Ge5Sn2C5 (Pm)

This crystal was modelled from Ge5Si2C5 (Pm; itself made from C by substitution) by replacing Si by Sn.

r2SCAN: meta-GGA DFT (VASP), gave the structure
PET-OMat-S: machine-learned potential, relaxed for itself

Computing times, on virtual CPUs of a shared server
Method | k-points | One run
r2SCAN (VASP) | 6×10×4 | not given
r2SCAN (GPAW) | 6×10×4 | 4.6 min on 8 CPUs
PET-OMat-S | n/a | under 1 s on 1 CPU
One run is the wall time to compute the 12-atom cell from scratch, at fixed geometry with those k-points, plus any analysis of its bands, orbitals and charges, which differs between methods.

An atom moved by 0.8 Å as the cell relaxed, so its bonds may not be those that it was built with. The cell's proportions changed by 34% as it relaxed. A machine-learned potential finds that this structure, once disturbed, distorts and gains at least 46 meV per atom. The density of states is a broadened average over interpolated bands, and can be 20% or more from the value at the Fermi level itself. The formation energy's elemental references include diamond-cubic C.

Method | Formation energy (eV/atom) | Volume per atom (Å³) | Density of states within 0.4 eV of E_F (states/eV per atom)
r2SCAN | 0.703 | 15.81 | 0.21
PET-OMat-S | 0.686 | 16.14 | n/a

It has no band gap in r2SCAN, and the states at the Fermi level are mainly C p and Ge p.

At 0 K, PET-OMat-S finds it unstable against strain. In r2SCAN it is unstable against its elements.

data_Ge5Sn2C5
_symmetry_space_group_name_H-M 'Pm'
_symmetry_Int_Tables_number 6
_cell_length_a 7.325
_cell_length_b 3.305
_cell_length_c 7.972
_cell_angle_alpha 90
_cell_angle_beta 100.57
_cell_angle_gamma 90
loop_
_atom_site_label
_atom_site_fract_x
_atom_site_fract_y
_atom_site_fract_z
C1 0.6769 0 0.9208
C2 0.7283 0.5 0.5724
C3 0.7129 0.5 0.3948
C4 0.3884 0 0.5296
C5 0.5581 0.5 0.2541
Sn1 0.9948 0 0.0431
Sn2 0.2017 0.5 0.5623
Ge1 0.2149 0.5 0.8934
Ge2 0.5656 0.5 0.0038
Ge3 0.6408 0 0.6688
Ge4 0.923 0 0.3695
Ge5 0.3946 0 0.2875